Relaxed structures from a DFT study of interstitial N in Pb2ZrTiO6 (R3m)

They can include metastable forms and reference structures, such as a clean host or a free molecule. Learned potentials proposed many of the starting structures, and made any amorphous part.

A periodic cell (NO36Pb12Ti6Zr6, charge -3), relaxed in r2SCAN:
61
Lattice="5.7339 -6.621 -4.7477 -2.867 8.2762 -4.7477 5.7339 6.621 4.7477" pbc="T T T"
O 4.329 2.37 -7.427
Ti 3.061 1.651 -6.108
O 4.152 -0.007 -5.79
N 2.647 3.516 -5.396
O 7.176 5.923 -5.357
O 6.012 -1.618 -5.28
O 1.467 6.064 -5.258
O 4.341 5.979 -5.229
Pb 0.315 3.258 -4.99
Pb 5.749 3.439 -4.87
O 4.217 1.812 -4.466
Zr 5.496 0.148 -4.087
Zr 2.911 5.014 -3.92
Zr 8.657 4.956 -3.934
O 8.317 6.795 -3.015
O 4.182 -0.733 -2.874
O 7.301 -0.683 -2.904
O 1.38 4.197 -2.852
O 7.26 9.181 -2.943
O 1.578 9.292 -2.912
O 4.413 4.172 -2.835
O 7.117 4.205 -2.834
O -1.333 4.277 -2.751
O 2.776 6.84 -2.825
O 4.263 9.105 -2.762
O 2.961 -3.205 -2.702
O 5.957 1.751 -2.656
Pb 0.031 6.419 -2.668
Pb 8.305 1.539 -2.592
Pb 5.499 -3.419 -2.515
Pb 2.75 1.681 -2.507
Pb 5.946 6.608 -2.5
Ti 8.522 -1.575 -1.572
Ti 2.811 -1.586 -1.54
Ti -0.06 3.328 -1.51
Ti 5.677 3.334 -1.513
Ti 2.879 8.294 -1.523
O 8.658 0.113 -0.577
O 5.825 5.077 -0.563
O 2.826 10.058 -0.601
O 2.956 0.109 -0.526
O 1.414 2.563 -0.469
O 4.301 2.62 -0.506
O 7.155 2.616 -0.452
O 10.044 2.673 -0.478
O 7.15 7.56 -0.541
O 1.33 7.691 -0.542
O 4.19 7.515 -0.45
O 4.352 12.595 -0.438
Pb 8.465 4.889 -0.181
Pb 11.22 -0.088 -0.112
Pb 5.521 -0.025 -0.148
Pb 2.629 4.961 -0.108
Zr 2.759 1.66 0.865
Zr 8.511 1.692 0.865
Zr 5.665 6.66 0.872
O 2.879 3.473 1.9
O 4.252 5.818 1.94
O 7.24 5.846 1.932
O 5.815 8.452 1.913
Pb 5.476 3.242 2.195

A periodic cell (NO36Pb12Ti6Zr6, charge -3), relaxed in r2SCAN:
61
Lattice="5.7339 -6.621 -4.7477 -2.867 8.2762 -4.7477 5.7339 6.621 4.7477" pbc="T T T"
O 1.605 2.501 -7.486
O 4.361 2.471 -7.475
O 2.992 0.061 -7.371
Ti 2.842 1.643 -6.235
O 5.639 -1.463 -5.365
Pb 5.557 3.29 -5.396
O 4.377 0.982 -5.163
O 3.076 3.378 -5.23
O 1.557 1.011 -5.054
O 1.45 5.819 -5.093
O 4.325 5.932 -5.095
O 7.155 5.94 -4.98
Pb 2.701 8.143 -4.832
Zr 5.782 0.032 -3.89
Zr 2.864 4.885 -3.811
Zr 8.537 4.913 -3.841
O -1.238 4.259 -2.853
O 4.393 -0.908 -2.764
O 7.353 -0.824 -2.797
O 1.656 -0.727 -2.751
O 1.62 9.137 -2.799
O 2.987 -3.186 -2.725
Pb 2.924 1.366 -2.68
O 4.508 4.247 -2.72
O 2.947 6.691 -2.737
O 4.324 9.037 -2.716
O 5.751 1.704 -2.584
O 1.529 3.963 -2.611
O 7.242 4.073 -2.603
Pb 5.612 -3.27 -2.486
Pb -0.232 6.448 -2.548
Pb 5.524 6.463 -2.507
Pb 8.733 1.56 -2.405
Ti 8.577 -1.766 -1.496
Ti 5.767 3.259 -1.529
Ti 2.848 8.269 -1.504
Ti 2.853 -1.691 -1.434
Ti 0.221 3.206 -1.34
O 1.322 1.58 -1.034
O 3.219 -0.006 -0.498
O 8.757 0.153 -0.493
O 5.849 5.065 -0.475
O 4.378 7.506 -0.499
O 2.984 9.972 -0.474
O 10.087 2.643 -0.428
O 4.304 2.695 -0.358
O 1.554 7.538 -0.397
O 4.346 12.6 -0.386
O 7.192 2.614 -0.327
Pb 11.26 -0.194 -0.179
Pb 8.655 4.757 -0.174
Pb 2.902 5.028 -0.041
Pb 5.511 9.815 -0.035
O 1.346 3.403 0.29
Zr 2.648 1.739 0.658
Zr 5.789 6.592 0.887
Zr 8.573 1.63 0.958
O 5.455 8.452 1.836
Pb 5.42 3.109 2.046
O 4.369 5.788 2.078
N 3.076 3.292 2.24

A periodic cell (NO78Pb26Ti13Zr13, charge -3), relaxed in r2SCAN:
131
Lattice="11.4679 -3.3105 4.7477 8.6009 1.6552 -9.4954 2.867 8.2762 9.4954" pbc="T T T"
O 9.999 2.448 -7.587
Ti 8.626 1.607 -6.23
O 10.086 0.767 -5.318
O 7.193 0.92 -5.241
O 12.974 0.884 -5.223
O 8.89 3.225 -5.247
Pb 11.275 3.292 -4.807
Zr 11.505 0.002 -3.862
Zr 17.217 -0.015 -3.871
O 16.923 1.836 -2.966
O 10.154 4.22 -2.958
O 13.001 -0.85 -2.811
O 15.692 -0.82 -2.839
O 18.776 -0.786 -2.817
O 5.715 1.742 -2.791
O 11.37 1.775 -2.849
O 7.164 4.062 -2.843
O 12.867 4.06 -2.781
Pb 11.138 6.402 -2.618
Pb 14.481 1.63 -2.463
Pb 8.597 1.684 -2.472
Ti 14.32 -1.676 -1.49
Ti 5.704 3.296 -1.524
Ti 11.502 3.292 -1.512
Ti 17.403 3.192 -1.354
O 18.503 1.565 -1.052
O 8.698 0.043 -0.552
O 14.418 0.042 -0.552
O 2.968 0.081 -0.572
O 7.208 2.51 -0.577
O 9.986 2.586 -0.598
O 11.386 5.027 -0.594
O 16.99 5.129 -0.629
O 12.856 2.513 -0.496
O 4.352 2.569 -0.484
O 15.773 2.582 -0.526
Pb 8.475 4.916 -0.544
O 12.938 7.599 -0.444
O 10.049 7.669 -0.309
Pb 17.084 -0.18 -0.148
Pb 14.478 4.896 -0.07
Pb 11.348 9.724 -0.102
Pb 5.73 0.009 -0.024
Pb 11.435 -0.025 -0.029
O 18.503 3.405 0.262
Zr 19.849 1.746 0.657
Zr 2.875 1.639 0.876
Zr 14.345 1.648 0.897
Zr 8.611 1.713 0.886
Zr 11.441 6.547 0.861
O 11.486 -1.513 1.901
O 7.103 0.838 1.855
O 12.85 0.806 1.893
O 4.44 0.871 1.912
O 10.185 0.885 1.887
O 15.902 0.863 1.935
O 2.847 3.435 1.886
O 14.306 3.429 1.913
O 15.761 5.693 1.919
O 18.761 5.83 1.902
O 7.336 5.918 1.946
O 13.065 5.863 1.898
O 11.558 8.376 1.931
O 8.584 3.431 1.968
O 10.043 5.779 2.044
N 20.243 3.3 2.198
Pb 14.14 8.139 2.244
Pb 8.533 -1.764 2.315
Pb 14.293 -1.777 2.285
Pb 5.69 3.243 2.309
Pb 17.165 3.358 2.277
Pb 8.579 8.049 2.268
Pb 11.459 3.257 2.351
Ti 8.595 4.922 3.213
Ti 20.073 4.869 3.22
Ti 5.707 -0.029 3.255
Ti 11.479 -0.004 3.255
Ti 14.326 4.961 3.287
O 7.212 -0.764 4.152
O 12.956 -0.774 4.181
O 5.873 1.699 4.202
O 11.592 1.704 4.2
O 17.381 1.679 4.221
O 4.225 4.106 4.225
O 12.836 4.244 4.198
O 7.098 4.273 4.188
O 14.397 6.641 4.193
O 8.656 6.655 4.232
O 20.086 6.76 4.199
O 10.093 -0.709 4.276
O 9.992 4.113 4.292
O 15.686 4.146 4.314
O 18.572 4.312 4.274
Pb 8.392 1.602 4.676
Pb 14.292 1.631 4.717
Pb 11.469 6.533 4.728
Pb 17.256 6.536 4.724
Pb 5.809 6.633 4.723
Zr 5.658 3.327 5.634
Zr 17.212 3.281 5.648
Zr 11.418 3.276 5.679
Zr 8.642 8.247 5.651
O 7.306 2.614 6.568
O 13.099 2.567 6.587
O 7.1 7.441 6.625
O 12.878 7.361 6.624
O 15.766 2.371 6.685
O 11.52 5.05 6.673
O 5.807 5.099 6.687
O 17.198 5.084 6.666
O 4.452 7.536 6.679
O 10.187 7.464 6.689
Pb 11.514 -0.267 6.834
O 10.071 2.352 6.865
Pb 8.401 4.797 6.985
Pb 14.248 4.973 7.04
Ti 14.321 1.679 7.991
Ti 5.707 6.614 8.035
Ti 11.473 6.658 8.02
O 12.813 0.961 8.897
O 14.393 3.345 8.952
O 10.125 5.833 9.022
O 18.635 5.781 8.955
O 7.179 5.914 9.001
O 12.977 5.866 8.954
O 15.801 5.86 9.004
Pb 11.451 3.414 9.448
Zr 8.597 4.992 10.353
Zr 14.346 4.957 10.391
O 8.638 6.762 11.393
O 12.864 4.174 11.482

A periodic cell (NO36Pb12Ti6Zr6, charge -3), relaxed in r2SCAN:
61
Lattice="5.7339 -6.621 -4.7477 -2.867 8.2762 -4.7477 5.7339 6.621 4.7477" pbc="T T T"
O 4.034 2.597 -7.556
Ti 2.881 1.589 -6.191
O 7.166 5.847 -5.251
O 5.646 -1.554 -5.234
O 4.275 0.982 -5.151
O 2.694 3.312 -5.205
O 1.385 5.838 -5.222
O 4.361 5.811 -5.142
Pb 0.25 3.429 -5.033
N 4.412 -3.968 -4.857
Pb 3.23 -1.876 -4.945
Pb 5.829 3.289 -4.755
Pb 2.804 8.311 -4.658
Zr 2.895 4.989 -3.87
Zr 5.747 -0.018 -3.841
Zr 8.659 4.976 -3.833
O 0.848 2.09 -3.295
O 4.164 -0.88 -2.824
O 5.72 1.793 -2.801
O 6.966 4.229 -2.803
O 1.243 4.423 -2.773
O 2.787 6.762 -2.807
O 1.405 9.057 -2.753
O 4.087 9.106 -2.767
Pb 5.751 -3.47 -2.731
O 7.256 -0.773 -2.741
O 4.237 4.023 -2.725
O 8.569 6.683 -2.732
O 7.041 9.012 -2.63
Pb 3.021 1.658 -2.489
Pb 8.43 1.595 -2.448
Pb 0.219 6.487 -2.42
Pb 5.905 6.607 -2.365
Ti -0.008 3.023 -1.681
Ti 8.56 -1.677 -1.453
Ti 2.879 -1.618 -1.462
Ti 5.709 3.392 -1.41
Ti 2.896 8.355 -1.415
O 1.467 2.461 -0.593
O 7.19 7.304 -0.551
O 2.932 0.002 -0.456
O 8.59 0.009 -0.477
O 7.122 2.534 -0.478
O 5.615 5.009 -0.474
O 1.417 7.47 -0.471
O 4.324 2.545 -0.373
O 4.274 7.557 -0.4
O 2.677 9.933 -0.419
O 4.306 12.404 -0.409
Pb 11.287 0.06 -0.146
Pb 2.989 4.927 -0.022
Zr 2.82 1.627 0.913
Zr 8.587 1.704 0.914
Zr 5.759 6.819 1.017
O 2.659 3.401 1.924
O 4.215 5.532 1.852
O 4.252 10.556 2.032
O 8.415 3.421 2.054
O 7.073 5.782 2.147
Pb 5.815 3.591 2.273
O 4.909 7.84 2.658

A periodic cell (NO36Pb12Ti6Zr6, charge -1), relaxed in r2SCAN:
61
Lattice="5.7339 -6.621 -4.7477 -2.867 8.2762 -4.7477 5.7339 6.621 4.7477" pbc="T T T"
O 4.267 2.317 -7.601
Ti 2.91 1.616 -6.237
O 3.859 6.189 -5.559
O 3.026 3.325 -5.363
O 7.427 5.924 -5.371
O 5.809 -1.674 -5.305
O 4.298 0.78 -5.266
O 1.313 5.567 -5.296
Pb 5.677 3.306 -4.879
Pb -0.006 3.441 -4.8
N 4.928 5.651 -4.735
Zr 5.743 -0.029 -3.871
Zr 8.589 4.945 -3.878
Zr 2.907 4.982 -3.927
O 7.433 -0.73 -2.951
O 1.424 3.935 -2.917
O 6.973 4.164 -2.916
O 4.225 8.948 -2.851
O 7.26 9.101 -2.851
O 4.313 -1.009 -2.819
O 5.82 1.681 -2.794
O 4.233 3.846 -2.752
O 2.763 6.648 -2.846
O 8.499 6.705 -2.834
O 1.471 9.005 -2.83
Pb 5.479 -3.431 -2.584
Pb 8.509 1.569 -2.5
Pb 2.813 1.87 -2.477
Pb 5.798 6.631 -2.515
Pb 0.1 6.724 -2.482
Ti 2.858 -1.654 -1.47
Ti 8.605 -1.701 -1.518
Ti -0.032 3.309 -1.494
Ti 5.703 3.321 -1.517
Ti 2.87 8.31 -1.507
O 8.75 0.052 -0.612
O 1.453 2.45 -0.552
O 7.194 2.497 -0.57
O 5.758 4.951 -0.573
O 1.441 7.401 -0.576
O 2.978 -0.092 -0.479
O 4.358 2.433 -0.45
O 10.067 2.569 -0.462
O 4.216 7.356 -0.497
O 2.852 9.883 -0.511
O 4.353 12.355 -0.527
O 7.224 7.53 -0.448
Pb 5.57 0.159 -0.101
Pb 2.9 5.156 -0.139
Pb 8.622 4.905 -0.031
Zr 8.536 1.6 0.84
Zr 2.813 1.702 0.893
Zr 5.773 6.671 0.856
O 4.331 5.606 1.845
O 8.632 3.358 1.859
O 7.245 5.656 1.908
O 4.409 10.727 1.902
O 2.828 3.347 2.042
O 5.669 8.31 1.977
Pb 5.714 3.522 2.247
Pb 5.641 6.562 4.656

A periodic cell (NO36Pb12Ti6Zr6, charge -1), relaxed in r2SCAN:
61
Lattice="5.7339 -6.621 -4.7477 -2.867 8.2762 -4.7477 5.7339 6.621 4.7477" pbc="T T T"
O 4.22 2.274 -7.544
Ti 2.901 1.639 -6.285
O 5.578 -1.689 -5.288
O 2.716 3.307 -5.319
O 4.1 5.873 -5.323
O 1.261 5.791 -5.16
O 4.06 0.767 -5.109
O 6.925 5.727 -5.104
Pb 5.921 3.403 -5.022
Pb 3.018 -1.596 -4.896
Pb 0.203 3.248 -4.915
Zr 5.777 0.001 -3.904
Zr 2.903 4.955 -3.916
Zr 8.635 4.993 -3.939
O 7.249 -0.937 -2.894
O 7.079 3.947 -2.869
O 4.31 3.99 -2.885
O 7.206 8.982 -2.9
O 4.217 -0.959 -2.817
O 1.318 4.11 -2.815
O 2.74 6.657 -2.773
O 1.444 8.993 -2.826
O 5.555 1.603 -2.676
Pb 8.788 1.857 -2.727
O 8.415 6.601 -2.72
Pb 5.959 6.721 -2.683
O 4.229 8.994 -2.711
O 8.308 -3.468 -2.591
Pb 3.12 1.704 -2.555
Pb 0.235 6.677 -2.582
Pb 5.906 -3.29 -2.549
Ti 8.638 -1.666 -1.595
Ti 0.035 3.316 -1.554
Ti 5.795 3.352 -1.552
Ti 2.904 8.302 -1.558
Ti 2.912 -1.667 -1.531
O 5.713 5.022 -0.707
O 2.757 0.007 -0.571
O 9.944 2.434 -0.623
O 1.251 7.49 -0.569
O 6.978 7.557 -0.58
O 4.159 12.505 -0.57
O 4.156 2.649 -0.481
O 2.706 9.887 -0.499
O 8.289 -0.09 -0.356
O 1.246 2.433 -0.419
O 6.985 2.49 -0.381
Pb 3.003 5.052 -0.321
O 4.018 7.368 -0.318
Pb 5.95 -0.042 -0.228
Pb 0.202 0.075 -0.18
Zr 8.649 1.645 0.781
Zr 2.918 1.661 0.838
Zr 5.751 6.598 0.807
N 4.289 5.102 1.68
O 7.21 5.69 1.829
O 5.694 8.432 1.814
O 4.277 10.653 1.896
O 8.519 3.344 1.95
Pb 5.98 3.331 2.111
O 4.289 6.298 2.513

A periodic cell (NO78Pb26Ti13Zr13, charge +3), relaxed in r2SCAN:
131
Lattice="11.4679 -3.3105 4.7477 8.6009 1.6552 -9.4954 2.867 8.2762 9.4954" pbc="T T T"
O 9.918 2.538 -7.64
Ti 8.617 1.639 -6.259
O 8.517 3.341 -5.351
O 12.914 0.822 -5.328
O 7.168 0.863 -5.3
O 10.057 0.898 -5.322
O 15.768 0.885 -5.328
Pb 11.467 3.368 -4.81
Zr 17.216 0.025 -4.029
Zr 11.501 0.024 -3.887
Zr 8.521 4.939 -3.846
O 12.966 -0.932 -2.905
O 15.718 -0.834 -2.877
O 11.446 1.761 -2.86
O 5.487 1.957 -2.909
O 10.076 4.05 -2.89
O 12.769 4.151 -2.884
O 18.626 -0.89 -2.833
O 17.178 1.68 -2.807
O 7.066 4.076 -2.758
Pb 8.798 1.672 -2.488
Pb 14.464 1.668 -2.542
Pb 11.442 6.62 -2.453
Ti 14.321 -1.628 -1.505
Ti 11.456 3.365 -1.53
Ti 17.197 3.381 -1.52
Ti 5.902 3.419 -1.285
Pb 17.482 0.225 -0.836
O 2.761 -0.009 -0.56
O 14.236 0.046 -0.645
O 15.789 2.429 -0.574
O 10.044 2.492 -0.585
O 11.381 5.004 -0.597
O 17.17 4.986 -0.573
O 12.904 7.423 -0.596
O 10.019 7.456 -0.558
O 8.635 -0.002 -0.537
O 7.205 2.433 -0.516
O 4.392 2.518 -0.513
O 18.595 2.49 -0.549
O 12.901 2.59 -0.546
Pb 11.483 -0.047 -0.079
Pb 14.356 5.04 -0.053
Pb 0.081 0.038 -0.034
Pb 5.787 0.056 -0.044
Pb 8.694 5.082 -0.041
Zr 14.216 1.746 0.737
Zr 2.928 1.688 0.803
Zr 8.66 1.685 0.888
Zr 11.488 6.66 0.877
N 16.053 -0.64 1.253
O 11.517 -1.582 1.846
O 12.974 5.673 1.834
O 15.895 0.496 1.851
O 4.375 0.756 1.865
O 7.109 0.804 1.877
O 10.153 0.755 1.876
O 12.863 0.764 1.861
O 2.812 3.426 1.86
O 8.634 3.427 1.886
O 14.431 3.351 1.917
O 20.086 3.394 1.872
O 18.64 5.647 1.863
O 9.987 5.748 1.885
O 7.266 5.769 1.922
O 15.683 5.759 1.862
O 11.545 8.411 1.879
Pb 13.914 -1.881 2.24
Pb 8.566 -1.556 2.236
Pb 8.504 8.413 2.196
Pb 5.765 3.341 2.328
Pb 11.48 3.415 2.296
Pb 17.226 3.532 2.272
Pb 14.353 8.344 2.299
Ti 5.72 0.047 3.233
Ti 11.472 0.073 3.233
Ti 8.606 4.953 3.222
Ti 14.344 4.98 3.245
Ti 20.074 4.975 3.244
O 10.041 -0.813 4.135
O 20.018 6.628 4.144
O 14.265 6.653 4.141
O 12.879 -0.837 4.167
O 5.699 1.68 4.174
O 11.497 1.666 4.192
O 7.211 4.074 4.185
O 10.047 4.109 4.153
O 18.647 4.132 4.189
O 4.322 4.162 4.158
O 12.91 4.155 4.183
O 15.792 4.228 4.202
O 8.633 6.568 4.247
O 17.175 1.713 4.253
Pb 14.329 1.715 4.706
Pb 8.589 1.756 4.67
Pb 11.543 6.626 4.683
Pb 17.191 6.629 4.687
Pb 5.658 6.688 4.684
Zr 8.598 8.159 5.478
Zr 5.724 3.346 5.631
Zr 11.457 3.333 5.626
Zr 17.212 3.341 5.658
O 7.197 2.362 6.621
O 9.894 2.476 6.611
O 12.968 2.452 6.633
O 15.666 2.471 6.628
O 5.743 5.108 6.609
O 11.419 5.115 6.582
O 17.262 5.108 6.603
O 4.35 7.453 6.602
O 7.069 7.48 6.627
O 12.784 7.461 6.592
O 10.062 7.483 6.681
Pb 11.72 0 6.972
Pb 8.679 5.043 7.034
Pb 14.334 4.997 7.019
Ti 14.34 1.668 7.998
Ti 5.755 6.6 7.979
Ti 11.454 6.683 7.977
O 12.913 0.808 8.929
O 14.331 3.313 8.928
O 18.636 5.736 8.858
O 7.161 5.821 8.934
O 10.043 5.799 8.922
O 12.92 5.829 8.875
O 15.78 5.779 8.919
Pb 11.411 3.238 9.446
Zr 14.219 4.934 10.314
Zr 8.605 5.023 10.361
O 12.737 4.108 11.353
O 8.658 6.746 11.371

A periodic cell (NO78Pb26Ti13Zr13, charge +3), relaxed in r2SCAN:
131
Lattice="11.4679 -3.3105 4.7477 8.6009 1.6552 -9.4954 2.867 8.2762 9.4954" pbc="T T T"
O 9.99 2.405 -7.658
Ti 8.674 1.69 -6.301
O 8.698 3.336 -5.355
O 12.942 0.71 -5.318
O 15.729 0.724 -5.303
O 10.074 0.832 -5.323
O 7.273 0.855 -5.315
Pb 11.494 3.367 -4.811
Zr 5.944 0.342 -3.961
Zr 11.48 0.036 -3.876
Zr 17.192 0.047 -3.902
Zr 8.577 4.979 -3.898
O 15.751 -0.997 -2.877
O 13.019 -0.911 -2.871
O 18.757 -0.812 -2.876
O 11.497 1.758 -2.86
O 7.166 4 -2.877
O 12.878 4.03 -2.881
O 10.15 4.119 -2.859
O 17.239 1.748 -2.834
O 5.653 1.764 -2.697
Pb 14.227 1.925 -2.564
Pb 11.297 6.635 -2.454
Pb 8.678 1.833 -2.445
Ti 14.317 -1.591 -1.5
Ti 5.698 3.328 -1.495
Ti 17.18 3.282 -1.531
Ti 11.459 3.365 -1.489
O 3.096 0.068 -0.687
O 15.804 2.435 -0.564
O 18.592 2.405 -0.55
O 10.081 2.463 -0.588
O 12.941 2.543 -0.566
O 8.637 -0.006 -0.545
O 14.384 -0.03 -0.508
O 7.237 2.593 -0.538
O 4.321 2.672 -0.462
O 17.217 4.931 -0.513
O 11.52 5.001 -0.537
O 10.063 7.465 -0.548
O 12.908 7.574 -0.417
Pb 8.357 4.965 -0.228
Pb 5.553 -0.149 -0.146
Pb 11.389 0.03 -0.064
Pb 17.115 0.267 -0.148
Pb 14.19 4.988 -0.05
Zr 2.865 1.625 0.81
Zr 8.532 1.589 0.843
Zr 14.29 1.66 0.851
Zr 17.138 6.609 0.881
Zr 11.335 6.616 0.954
O 8.739 3.395 1.821
O 11.545 -1.527 1.863
O 4.402 0.759 1.874
O 10.157 0.822 1.862
O 12.831 0.828 1.905
O 15.94 0.933 1.884
O 2.84 3.392 1.886
O 14.386 3.429 1.864
O 20.095 3.39 1.929
O 7.233 5.679 1.899
O 12.968 5.766 1.88
O 15.67 5.794 1.938
O 18.75 5.797 1.913
O 11.507 8.397 1.887
O 7.157 0.797 2.018
O 9.921 5.861 2.133
Pb 8.324 8.454 2.102
Pb 14.142 -1.694 2.219
Pb 16.979 3.304 2.212
Pb 8.404 -1.67 2.262
Pb 11.437 3.216 2.277
Pb 5.567 3.357 2.254
Pb 14.21 8.232 2.26
Ti 8.575 4.762 3.041
Ti 5.686 0.042 3.219
Ti 11.408 -0.022 3.228
Ti 14.279 4.982 3.249
Ti 20.019 4.977 3.258
O 17.363 1.726 4.144
O 7.182 3.926 4.099
Pb 5.258 6.749 4.064
O 10.044 -0.816 4.188
O 12.934 -0.803 4.157
O 11.529 1.641 4.19
O 4.276 4.112 4.183
O 9.971 4.064 4.208
O 15.749 4.122 4.177
O 12.864 4.152 4.174
O 14.259 6.597 4.216
O 20.154 6.609 4.218
O 5.69 1.568 4.274
O 18.71 4.182 4.302
Pb 14.201 1.546 4.61
Pb 8.439 1.742 4.619
O 8.353 6.511 4.552
Pb 17.144 6.808 4.622
Pb 11.538 6.606 4.69
Pb 22.811 6.56 4.671
N 7.451 6.214 5.439
Zr 17.142 3.337 5.541
Zr 11.44 3.275 5.578
Zr 5.715 3.453 5.617
O 7.282 7.157 6.306
O 7.227 2.42 6.627
O 13.018 2.456 6.611
O 11.496 5.048 6.614
O 10.1 7.422 6.625
O 12.847 7.358 6.624
O 15.781 2.388 6.707
O 9.943 2.485 6.693
O 4.472 7.517 6.658
O 17.29 4.944 6.764
O 5.584 5.007 6.844
Pb 11.37 -0.101 6.993
Pb 14.112 5.075 6.979
Pb 8.832 4.716 7.141
Ti 14.219 1.616 7.923
Ti 5.598 6.537 7.995
Ti 11.424 6.671 7.968
O 14.387 3.318 8.921
O 10.091 5.737 8.933
O 12.92 5.811 8.923
O 15.815 5.754 8.932
O 7.238 5.905 8.913
O 12.887 0.878 8.959
O 18.703 5.787 8.956
Pb 11.453 3.354 9.493
Zr 14.314 4.983 10.377
O 8.705 6.721 11.34
O 12.868 4.045 11.376

A periodic cell (NO36Pb12Ti6Zr6, charge +3), relaxed in r2SCAN:
61
Lattice="5.7339 -6.621 -4.7477 -2.867 8.2762 -4.7477 5.7339 6.621 4.7477" pbc="T T T"
O 4.266 2.331 -7.548
Ti 2.95 1.695 -6.338
O 5.789 -1.623 -5.392
O 2.803 3.4 -5.35
Pb 0.29 3.519 -5.314
O 7.148 5.852 -5.262
O 4.195 0.884 -5.168
O 1.381 5.871 -5.233
O 4.275 5.973 -5.232
O 4.62 -4.04 -5.063
Pb 5.816 3.163 -4.855
N 5.684 -4.435 -4.455
Zr 5.732 -0.105 -3.996
Zr 8.554 4.891 -3.924
Zr 3.014 5.006 -3.85
O 1.353 4.152 -2.969
O 4.185 8.981 -2.857
O 4.171 -0.846 -2.838
O 7.272 -0.777 -2.84
O 5.707 1.687 -2.837
O 4.344 4.015 -2.795
O 7.037 4.06 -2.846
O 2.741 6.693 -2.779
O 8.488 6.673 -2.817
O 1.48 9.01 -2.837
O 7.059 8.974 -2.67
Pb 8.301 1.538 -2.572
Pb 3.198 1.634 -2.615
Pb 0.227 6.748 -2.603
Pb 5.93 6.716 -2.47
Pb 5.905 -3.084 -2.291
Ti -0.001 3.539 -1.946
Ti 2.897 -1.577 -1.543
Ti 8.693 -1.604 -1.527
Ti 5.75 3.368 -1.477
Ti 2.913 8.295 -1.462
O 2.739 0.06 -0.566
O 8.676 0.075 -0.588
O 2.811 9.937 -0.56
O 4.213 2.532 -0.521
O 7.202 2.498 -0.536
O 5.726 4.937 -0.505
O 4.23 7.416 -0.457
O 7.188 7.361 -0.48
O 1.376 7.561 -0.512
O 4.242 12.486 -0.509
O 1.029 2.549 -0.317
Pb 8.453 5.195 -0.18
Pb 5.765 -0.04 -0.081
Pb 3.053 5.042 -0.097
Pb 3.006 14.535 -0.146
Zr 8.525 1.607 0.9
Zr 2.955 1.659 0.924
Zr 5.746 6.789 0.924
O 7.181 5.634 1.878
O 4.258 5.659 1.88
O 2.688 3.388 1.962
O 4.236 10.673 1.974
O 8.543 3.281 2.071
O 5.767 8.36 2.126
Pb 5.889 3.483 2.182

A periodic cell (NO36Pb12Ti6Zr6, atomic moments summing to 0.8 μB), relaxed in r2SCAN:
61
Lattice="5.7339 -6.621 -4.7477 -2.867 8.2762 -4.7477 5.7339 6.621 4.7477" pbc="T T T"
O 4.153 2.529 -7.602
Ti 2.85 1.672 -6.28
O 5.762 -1.661 -5.254
O 4.335 0.898 -5.317
O 2.823 3.31 -5.314
O 1.406 5.79 -5.298
O 4.322 5.751 -5.323
O 7.201 6.031 -5.245
Pb 5.618 3.253 -4.805
Pb 0.11 3.507 -4.808
Zr 5.67 -0.026 -3.894
Zr 2.885 4.995 -3.893
Zr 8.587 5.003 -3.889
O 1.411 8.859 -2.992
O 7.236 -0.876 -2.87
O 5.85 1.753 -2.903
O 4.389 4.069 -2.852
O 2.914 6.725 -2.907
O 8.708 6.745 -2.886
O 7.188 8.99 -2.86
O 4.193 -0.853 -2.817
O 1.426 4.085 -2.846
O 7.125 4.113 -2.845
O -1.245 4.269 -2.807
O 4.188 9.075 -2.802
Pb 5.706 -3.266 -2.468
Pb -0.101 6.615 -2.499
Pb 5.709 6.69 -2.49
Pb 8.408 1.584 -2.442
Pb 2.731 1.766 -2.435
Ti 2.815 8.213 -1.591
Ti 2.831 -1.62 -1.529
Ti 8.595 -1.643 -1.494
Ti -0.077 3.338 -1.505
Ti 5.709 3.332 -1.512
N 2.363 10.075 -0.838
O 4.309 7.199 -0.668
O 2.739 -0.022 -0.576
O 8.512 0.024 -0.554
O 4.325 2.406 -0.584
O 1.431 2.497 -0.571
O 7.201 7.394 -0.578
O 4.316 12.292 -0.607
O 7.154 2.475 -0.55
O 10.049 2.483 -0.532
O 5.809 4.885 -0.501
O 1.487 7.376 -0.549
Pb 5.638 0.069 -0.103
Pb 8.463 4.951 -0.085
Pb 2.792 5.083 -0.105
O 3.293 9.506 -0.036
Zr 5.681 6.72 0.814
Zr 2.835 1.686 0.868
Zr 8.545 1.662 0.884
O 8.624 3.428 1.842
O 2.952 3.393 1.939
O 7.173 5.693 1.868
O 4.225 5.756 1.877
O 5.746 8.423 1.858
Pb 5.674 3.621 2.15
Pb 5.667 6.681 4.661
